Relaxed structures: Zr4Fe2Pt2SbAs3

Biaxial strain was applied to Zr4Fe2Pt2SbAs3 in the (100) plane. Positive strain is tensile. Indices refer to the conventional cell of the ordered crystal (C2). On the tetragonal axes of the simpler crystal in which As and Sb aren't told apart, (100) is of the type {001}. The atoms and the rest of the lattice relaxed, so that the only stress is the imposed one.

Zr4Fe2Pt2SbAs3 (C2), relaxed in r2SCAN (VASP):
{"group": "C2", "cell": {"a": 13.431, "b": 6.094, "c": 6.112, "beta": 116.8}, "sites": [["As", "2a", 0, 0.3507, 0], ["As", "4c", 0.2499, 0.8739, 0.2731], ["Fe", "4c", 0.1261, 0.1293, 0.3712], ["Pt", "4c", 0.1269, 0.623, 0.8791], ["Sb", "2b", 0, 0.8933, 0.5], ["Zr", "2a", 0, 0.8887, 0], ["Zr", "2b", 0, 0.3679, 0.5], ["Zr", "4c", 0.2468, 0.3735, 0.2625]]}

Zr4Fe2Pt2SbAs3 (C2), -1.5% biaxial strain in the (100) plane, relaxed in r2SCAN (VASP):
{"group": "C2", "cell": {"a": 13.53, "b": 6.003, "c": 6.02, "beta": 116.11}, "sites": [["As", "2a", 0, 0.3534, 0], ["As", "4c", 0.2499, 0.8739, 0.2705], ["Fe", "4c", 0.1261, 0.1292, 0.3715], ["Pt", "4c", 0.1271, 0.6225, 0.8799], ["Sb", "2b", 0, 0.8913, 0.5], ["Zr", "2a", 0, 0.8892, 0], ["Zr", "2b", 0, 0.3676, 0.5], ["Zr", "4c", 0.2475, 0.3736, 0.2636]]}

Zr4Fe2Pt2SbAs3 (C2), -1.5% biaxial strain in the (100) plane, relaxed in PBEsol (VASP):
{"group": "C2", "cell": {"a": 13.446, "b": 5.963, "c": 5.982, "beta": 116.08}, "sites": [["As", "2a", 0, 0.3541, 0], ["As", "4c", 0.2499, 0.8739, 0.27], ["Fe", "4c", 0.1263, 0.1295, 0.3714], ["Pt", "4c", 0.1273, 0.622, 0.8807], ["Sb", "2b", 0, 0.8907, 0.5], ["Zr", "2a", 0, 0.8893, 0], ["Zr", "2b", 0, 0.3675, 0.5], ["Zr", "4c", 0.2478, 0.3738, 0.264]]}

Zr4Fe2Pt2SbAs3 (C2), -3% biaxial strain in the (100) plane, relaxed in r2SCAN (VASP):
{"group": "C2", "cell": {"a": 13.646, "b": 5.911, "c": 5.929, "beta": 115.4}, "sites": [["As", "2a", 0, 0.3557, 0], ["As", "4c", 0.2499, 0.8739, 0.2683], ["Fe", "4c", 0.1262, 0.1292, 0.3718], ["Pt", "4c", 0.1272, 0.6221, 0.8805], ["Sb", "2b", 0, 0.8896, 0.5], ["Zr", "2a", 0, 0.8896, 0], ["Zr", "2b", 0, 0.3674, 0.5], ["Zr", "4c", 0.2481, 0.3738, 0.2646]]}

Zr4Fe2Pt2SbAs3 (C2), -3% biaxial strain in the (100) plane, relaxed in PBEsol (VASP):
{"group": "C2", "cell": {"a": 13.567, "b": 5.872, "c": 5.891, "beta": 115.36}, "sites": [["As", "2a", 0, 0.3563, 0], ["As", "4c", 0.2499, 0.874, 0.2679], ["Fe", "4c", 0.1263, 0.1295, 0.3716], ["Pt", "4c", 0.1274, 0.6215, 0.8813], ["Sb", "2b", 0, 0.889, 0.5], ["Zr", "2a", 0, 0.8895, 0], ["Zr", "2b", 0, 0.3674, 0.5], ["Zr", "4c", 0.2484, 0.3739, 0.2648]]}

Zr4Fe2Pt2SbAs3 (C2), -4.5% biaxial strain in the (100) plane, relaxed in r2SCAN (VASP):
{"group": "C2", "cell": {"a": 13.781, "b": 5.82, "c": 5.837, "beta": 114.68}, "sites": [["As", "2a", 0, 0.3579, 0], ["As", "4c", 0.2499, 0.8739, 0.2662], ["Fe", "4c", 0.1263, 0.1292, 0.372], ["Pt", "4c", 0.1273, 0.6216, 0.8812], ["Sb", "2b", 0, 0.888, 0.5], ["Zr", "2a", 0, 0.8897, 0], ["Zr", "2b", 0, 0.3673, 0.5], ["Zr", "4c", 0.2488, 0.3739, 0.2654]]}

Zr4Fe2Pt2SbAs3 (C2), -4.5% biaxial strain in the (100) plane, relaxed in PBEsol (VASP):
{"group": "C2", "cell": {"a": 13.708, "b": 5.781, "c": 5.8, "beta": 114.63}, "sites": [["As", "2a", 0, 0.3583, 0], ["As", "4c", 0.2499, 0.874, 0.2658], ["Fe", "4c", 0.1264, 0.1296, 0.3718], ["Pt", "4c", 0.1275, 0.621, 0.882], ["Sb", "2b", 0, 0.8875, 0.5], ["Zr", "2a", 0, 0.8896, 0], ["Zr", "2b", 0, 0.3675, 0.5], ["Zr", "4c", 0.2492, 0.3739, 0.2656]]}

Zr4Fe2Pt2SbAs3 (C2), -4.5% biaxial strain in the (100) plane, other dimensions held, relaxed in r2SCAN (VASP):
{"group": "C2", "cell": {"a": 13.31, "b": 5.82, "c": 5.837, "beta": 115.75}, "sites": [["As", "2a", 0, 0.3571, 0], ["As", "4c", 0.25, 0.3739, 0.733], ["Fe", "4c", 0.1262, 0.1294, 0.3719], ["Pt", "4c", 0.1276, 0.6217, 0.8817], ["Sb", "2b", 0, 0.8888, 0.5], ["Zr", "2a", 0, 0.8909, 0], ["Zr", "2b", 0, 0.366, 0.5], ["Zr", "4c", 0.2483, 0.3736, 0.2665]]}

Zr4Fe2Pt2SbAs3 (C2), -4.5% biaxial strain in the (100) plane, other dimensions held, relaxed in PBEsol (VASP):
{"group": "C2", "cell": {"a": 13.222, "b": 5.781, "c": 5.8, "beta": 115.73}, "sites": [["As", "2a", 0, 0.3574, 0], ["As", "4c", 0.25, 0.374, 0.7332], ["Fe", "4c", 0.1263, 0.1298, 0.3717], ["Pt", "4c", 0.1278, 0.6212, 0.8824], ["Sb", "2b", 0, 0.8883, 0.5], ["Zr", "2a", 0, 0.8908, 0], ["Zr", "2b", 0, 0.3661, 0.5], ["Zr", "4c", 0.2486, 0.3737, 0.2667]]}
